Cr3Ru (P4/mmm)

The starting structure is a calculated one from the Alexandria database (agm003163905).

How was it computed?
Our DFT code relaxed the cell in r2SCAN, with our DFT code's soft PAW datasets, plane waves to 500 eV, Gaussian smearing of 0.1 eV. A copy was also relaxed with PBEsol (our DFT code) and the machine-learned potential SevenNet-l3i5.

Computing times, on virtual CPUs of a shared AMD EPYC server
Method | k-points | One run
r2SCAN (our DFT code) | 12×12×6 | 59 s on 1 CPU
r2SCAN (VASP) | 12×12×6 | not given
PBEsol (our DFT code) | 12×12×6 | 42 s on 1 CPU
r2SCAN+rVV10 (our DFT code) | 12×12×6 | 48 s on 1 CPU
TM (VASP) | 12×12×6 | not given
SevenNet-l3i5 | n/a | under 1 s on 1 CPU
PBEsol+DMFT (w2dynamics) | 12×12×6 | not given
One run is the wall time to compute the 4-atom cell from scratch, at fixed geometry with those k-points, plus any analysis of its bands, orbitals and charges, which differs between methods. DMFT's k-points and times are for primitive cells, which can have fewer atoms, and one run covers its bands and all the iterations of its loop.

r2SCAN tends to overstate a metal's moments. The spins were started parallel, and another order may lie lower.

What does the calculation predict?
Method | Formation energy (eV/atom) | Spin moment per atom (μB) | Volume per atom (Å³) | Bulk modulus (GPa)
r2SCAN | n/a | n/a | n/a | n/a
PBEsol | 0.082 | 0.21 | 11.81 | 277
SevenNet-l3i5 | 0.004 | n/a | 12.49 | 222

The hybrid HSE06 in our DFT code has no result, as its electronic state failed the program's own checks. The hybrid HSE12 in our DFT code has no result, as its electronic state failed the program's own checks. Dynamical mean-field theory (PBEsol+DMFT in w2dynamics; U = 4.5 eV and J = 0.7 eV on Cr d; U = 4.7 eV and J = 0.62 eV on Ru d) describes the paramagnet at 600 K. Such results depend on U and J. The paramagnet is a Fermi liquid. It has a mass enhancement of 1.5 and no large unscreened d moment.

What has been measured?
A sample of this composition has been made, with a cell that fits Im-3m (Nishihara et al., 1986).

What is known of its stability?
At 0 K, PBEsol finds no imaginary vibration at the zone centre, though SevenNet-l3i5 finds it unstable, with imaginary vibration at the zone centre (down to 81i cm⁻¹). In r2SCAN it is unstable against its elements.

Where are the atoms?
The crystal is tetragonal (P4/mmm). Its primitive cell in JSON:
{"lattice_angstrom": [[2.9264, 0.0, 0.0], [0.0, 2.9264, 0.0], [0.0, 0.0, 6.0338]], "species": ["Cr", "Cr", "Cr", "Ru"], "fractional": [[0.0, 0.0, 0.0], [0.5, 0.5, 0.239], [0.5, 0.5, 0.761], [0.0, 0.0, 0.5]]}